Relaxed structures: ZrSiO4

One point defect at a time was put into ZrSiO4: O vacancy; Zr vacancy; Si-on-Zr antisite. The perfect cell has 24 atoms. Its lattice was held, and the atoms relaxed.

A neutral O vacancy in ZrSiO4 (I41/a), 24-atom cell, relaxed in r2SCAN (VASP):
23
Lattice="5.2646 -2.3709 2.3709 5.2646 2.3709 -2.3709 0 4.7417 4.7417" pbc="T T T"
Si 5.256 2.36 -2.343
Zr 5.262 -0.011 0.033
O 3.436 1.144 0.735
O 7.079 -0.741 1.141
O 7.081 4.006 1.137
O 6.095 1.626 1.152
O 0.773 0.738 1.268
O 4.454 3.587 1.604
O 4.4 -1.164 1.696
Zr 2.613 0.021 2.336
Si 8.017 0.122 2.281
Zr 0.026 2.39 2.38
Si 5.258 2.359 2.371
Zr 2.622 4.737 2.384
Si 7.894 4.729 2.375
O 4.448 1.113 3.113
O 8.697 3.471 3.089
O 4.444 5.865 3.119
O 0.806 4.012 3.527
O 7.114 0.764 3.578
O 6.061 3.114 3.599
O 7.069 5.483 3.588
O 3.459 3.577 4.009

A neutral O vacancy in ZrSiO4 (I41/a), 24-atom cell, relaxed in PBEsol (VASP):
23
Lattice="5.2317 -2.3695 2.3695 5.2317 2.3695 -2.3695 0 4.7389 4.7389" pbc="T T T"
Si 5.225 2.358 -2.341
Zr 5.23 -0.012 0.037
O 3.423 1.142 0.744
O 7.023 -0.752 1.139
O 6.074 1.614 1.149
O 7.028 3.993 1.132
O 0.773 0.745 1.277
O 4.415 3.586 1.587
O 4.361 -1.162 1.687
Zr 2.597 0.026 2.332
Si 7.98 0.134 2.27
Zr 0.027 2.39 2.377
Si 5.226 2.356 2.369
Zr 2.603 4.734 2.382
Si 7.844 4.726 2.375
O 4.41 1.105 3.119
O 8.653 3.462 3.096
O 4.403 5.859 3.128
O 0.811 3.998 3.521
O 7.059 0.771 3.577
O 6.033 3.123 3.599
O 7.013 5.492 3.59
O 3.449 3.577 3.996

A neutral Zr vacancy in ZrSiO4 (I41/a), 24-atom cell, spin-polarized, relaxed in r2SCAN (VASP):
23
Lattice="5.2646 -2.3709 2.3709 5.2646 2.3709 -2.3709 0 4.7417 4.7417" pbc="T T T"
Si 0.028 0 0
O 3.536 1.576 1.136
O 7.046 3.855 1.105
O 0.861 0.753 1.21
O 7.19 -0.795 1.334
O 6.081 1.882 1.303
O 4.359 -1.247 1.612
O 8.716 1.265 1.657
O 4.494 3.853 1.655
Zr 2.688 -0.122 2.282
Si 7.914 4.634 2.289
Zr 0.025 2.371 2.371
Si 4.734 2.371 2.371
Si 7.914 0.108 2.452
Zr 2.688 4.864 2.46
O 4.494 0.889 3.087
O 8.716 3.477 3.084
O 4.359 5.989 3.13
O 6.081 2.86 3.439
O 7.19 5.537 3.407
O 0.861 3.989 3.531
O 7.046 0.887 3.637
O 3.536 3.166 3.606

A neutral Zr vacancy in ZrSiO4 (I41/a), 24-atom cell, spin-polarized, relaxed in PBEsol (VASP) (doubtful):
23
Lattice="5.2317 -2.3695 2.3695 5.2317 2.3695 -2.3695 0 4.7389 4.7389" pbc="T T T"
Si 0.003 0 0
O 3.526 1.556 1.129
O 7.02 3.872 1.088
O 0.864 0.755 1.215
O 7.083 -0.791 1.325
O 6.081 1.89 1.292
O 4.287 -1.261 1.601
O 8.672 1.274 1.656
O 4.474 3.854 1.652
Zr 2.662 -0.125 2.278
Si 7.869 4.651 2.306
Si 7.869 0.088 2.433
Zr 0.035 2.369 2.369
Si 4.753 2.369 2.369
Zr 2.662 4.864 2.461
O 4.474 0.885 3.087
O 8.672 3.465 3.083
O 4.287 6 3.138
O 6.081 2.849 3.446
O 7.083 5.529 3.414
O 0.864 3.984 3.523
O 3.526 3.183 3.61
O 7.02 0.867 3.651

A neutral Si-on-Zr antisite in ZrSiO4 (I41/a), 24-atom cell, relaxed in r2SCAN (VASP):
24
Lattice="5.2646 -2.3709 2.3709 5.2646 2.3709 -2.3709 0 4.7417 4.7417" pbc="T T T"
Si 5.216 2.333 -2.322
Zr 5.221 4.716 0.016
O 3.248 1.268 0.729
O 7.028 -0.639 1.006
O 5.94 1.489 0.981
O 0.792 0.766 1.224
O 7.025 3.834 1.237
O 8.663 1.294 1.636
O 4.429 3.567 1.616
O 4.363 -1.231 1.68
Zr 2.743 0.058 2.236
Si 7.782 0.111 2.334
Si 5.296 2.38 2.35
Si 7.941 4.631 2.367
Zr 2.636 4.666 2.508
O 4.437 1.195 3.129
O 8.717 3.465 3.23
O 4.669 5.713 3.338
O 6.947 0.907 3.533
O 0.78 3.971 3.551
O 7.131 5.469 3.58
O 5.958 3.295 3.694
O 3.33 3.494 3.952
Si 5.848 4.889 4.5

A neutral Si-on-Zr antisite in ZrSiO4 (I41/a), 24-atom cell, relaxed in PBEsol (VASP):
24
Lattice="5.2317 -2.3695 2.3695 5.2317 2.3695 -2.3695 0 4.7389 4.7389" pbc="T T T"
Si 5.172 2.336 -2.332
Zr 5.19 4.714 0.016
O 3.248 1.269 0.751
O 6.989 -0.657 1.01
O 5.919 1.486 0.98
O 0.792 0.773 1.222
O 6.961 3.817 1.245
O 4.357 -1.194 1.632
O 8.63 1.29 1.609
O 4.39 3.565 1.609
Zr 2.709 0.057 2.239
Si 7.743 0.107 2.332
Si 5.274 2.374 2.355
Si 7.892 4.63 2.37
Zr 2.622 4.666 2.502
O 4.391 1.192 3.143
O 8.677 3.462 3.241
O 4.61 5.711 3.332
O 6.89 0.926 3.517
O 0.783 3.958 3.541
O 7.075 5.471 3.59
O 5.933 3.286 3.704
O 3.319 3.498 3.944
Si 5.784 4.868 4.524
